Magnetic moments of Fe3Tl3Ge2O7 (P-1)

The starting structure is that of Tl6Si2O7 (P-3), with the Tl on one of its sites replaced by Fe, and Si replaced by Ge.

Method
VASP relaxed the atoms and the lattice in PBE+U, with PBE PAW potentials (O, Fe_pv, Ge_d, Tl_d), a 520 eV cutoff, Gaussian smearing of 0.05 eV, U = 5.3 eV on Fe d and 3×3×3 k-points along the computed cell's own vectors. r2SCAN was run once at that geometry, with no U, from the same starting spins. The spins are collinear and spin–orbit coupling is left out, so no moment has an orbital part. An atom's moment is the part within a sphere round it, so the atoms' moments needn't add up to the cell's. In a test, such moments on V to Ni lay typically 0.2 to 0.4 μB from measured ordered moments. In a test, a search of spin orders like the one below ended with antiparallel spins for three in four known antiferromagnets, and with parallel ones for seven in eight ferromagnets.

Computing times, on virtual CPUs of a shared server
Method | k-points | Work | Runs | Total CPU time
PBE+U (VASP) | 3×3×3 | 1 cell of 30 atoms, relaxed | 11 | 36 h
r2SCAN (VASP) | 3×3×3 | 1 cell of 30 atoms, fixed geometry | 1 | 6.9 h
A total includes any relaxation, mostly from another method's geometry, and further runs for band edges, spin states, other properties or references, whose cells and meshes can differ.

The atoms moved far, or the cell changed much in shape, as it relaxed. So its bonds may not be those of the starting structure. The relaxed crystal lies within 0.1 Å of the higher symmetry P-3. In a test of crystals so near a higher symmetry, about one in twenty had stopped over 1 meV per atom short of its minimum. In a metal, r2SCAN tends to overstate moments. The PBE+U formation energy is against the pure elements, each relaxed by the same method but with no U on Fe. It includes the fitted corrections of Wang et al. (2021) that the Materials Project uses: −0.687 eV for each O and −2.256 eV for each Fe. In a test on known compounds, such values lay typically 0.05 eV per atom from measured enthalpies, and over 0.18 in one case of ten. It doesn't show whether the crystal is stable against other compounds.

Results
Net spin moment of the 30-atom cell: PBE+U gives 0.00 μB, r2SCAN gives 0.00 μB
Formation energy: PBE+U gives −1.286 eV/atom
Volume: PBE+U gives 22.90 Å³ per atom

In PBE+U the state given has antiparallel spins that cancel, and no gap or one of under 0.1 eV. Its spins started with sizes of 5 μB on Fe. The crystal was first relaxed from a start with parallel spins, and two other patterns of signs were then tried at that geometry. The lower lay 14 meV per atom of Fe below the first state, so it was relaxed in its turn and is the one given. The first had parallel spins, with a net moment of 23.89 μB for this cell. An order that wasn't tried may lie lower. The relaxation kept the symmetry of the atoms and their starting spins. Any distortions of under 0.02 Å were then averaged out. The crystal started in the space group P-3 and ended in P-1. That change may belong to this one state at 0 K, and need not be seen in a sample.

Structure
The crystal is triclinic (P-1). Its 30-atom cell in fractional coordinates:
a, b, c = 10.157, 10.15, 7.702 Å; α, β, γ = 90.02°, 90.01°, 120.08°
O 0.8564 0.4539 0.3963
O 0.5465 0.4027 0.3965
O 0.5974 0.1438 0.3965
O 0.4026 0.8562 0.6035
O 0.6664 0.3337 0.092
O 0.3336 0.6663 0.908
O 0.581 0.1166 0.8685
O 0.5356 0.4192 0.8682
O 0.8834 0.4644 0.8686
O 0.419 0.8834 0.1315
O 0.4644 0.5808 0.1318
O 0.1166 0.5356 0.1314
O 0.1436 0.5461 0.6037
O 0.4535 0.5973 0.6035
Fe 0.1081 0.5328 0.8599
Fe 0.4241 0.8917 0.8599
Fe 0.4671 0.5755 0.86
Fe 0.8919 0.4672 0.1401
Fe 0.5759 0.1083 0.1401
Fe 0.5329 0.4245 0.14
Ge 0.3331 0.6664 0.511
Ge 0.6665 0.3336 0.8374
Ge 0.3335 0.6664 0.1626
Ge 0.6669 0.3336 0.489
Tl 0.0264 0.3212 0.3975
Tl 0.2949 0.973 0.3973
Tl 0.6785 0.7052 0.3982
Tl 0.9736 0.6788 0.6025
Tl 0.7051 0.027 0.6027
Tl 0.3215 0.2948 0.6018

Spin moments in μB, in the same order of atoms:
PBE+U: −0.03 0.03 −0.03 0.03 −0.03 0.03 0.00 −0.01 0.00 0.00 0.01 0.00 0.03 −0.03 3.72 3.72 −3.71 −3.72 −3.72 3.71 0.00 0.00 0.00 0.00 0.00 0.01 −0.01 0.00 −0.01 0.01
r2SCAN: −0.06 0.06 −0.06 0.06 −0.05 0.05 0.01 −0.01 0.01 −0.01 0.01 −0.01 0.06 −0.06 3.58 3.58 −3.56 −3.58 −3.58 3.56 0.00 0.01 −0.01 0.00 0.01 0.01 −0.01 −0.01 −0.01 0.01